Crystal record: Sc2InBN4 (R3m)

Sc2InBN4 was derived from Sc2InGaN4 (R3m; itself made from ScN by substitution) by replacing Ga by B.

We optimised the atoms and lattice with plane-wave r2SCAN, keeping the symmetry. We then ran the hybrid HSE06 on the result. For comparison we relaxed it with PBEsol.

Computing times, on virtual CPUs of a shared AMD EPYC server
Method | k-points | One run
r2SCAN | 8×8×8 | 49 s on 1 CPU
PBEsol | 8×8×8 | 24 s on 1 CPU
HSE06 | 5×5×5 | 51 s on 1 CPU
One run is the wall time to compute the 8-atom cell from scratch, at fixed geometry with those k-points, plus any analysis of its bands, orbitals and charges, which differs between methods.

A machine-learned potential finds that this structure, once disturbed, distorts and gains at least 521 meV per atom.

The crystal is trigonal, R3m (No. 160, hexagonal axes), with a = 3.084 Å, c = 29.794 Å. Its sites are N 3a (0, 0, 0.6289), 3a (0, 0, 0.8751), 3a (0, 0, 0.1127), 3a (0, 0, 0.3824); Sc 3a (0, 0, 0.0069), 3a (0, 0, 0.2517); B 3a (0, 0, 0.7474); In 3a (0, 0, 0.4949). Sc has 6 N at 2.18 to 2.22 Å; In has 6 N at 2.26 to 2.30 Å; B has 6 N at 2.01 to 2.02 Å.

Property | Method and value
Band gap (eV) | r2SCAN gives 1.15, HSE06 gives 1.83, PBEsol gives 0.69
Formation energy (eV/atom) | r2SCAN gives −0.602, PBEsol gives −0.579
Volume per atom (Å³) | r2SCAN gives 10.23, PBEsol gives 10.06
Harmonic-mean electron mass (m_e) | r2SCAN gives 0.400, PBEsol gives 0.358
Harmonic-mean hole mass (m_e) | r2SCAN gives 0.61, PBEsol gives 0.58
Mean electronic permittivity | r2SCAN gives 9.89
Highest TO phonon at Γ (cm⁻¹) | r2SCAN gives 739, PBEsol gives 714

In r2SCAN the gap is indirect; the valence edge is mainly N p; the conduction edge is mainly Sc d.

At 0 K, r2SCAN finds it unstable, with imaginary vibration at the zone centre (down to 569i cm⁻¹).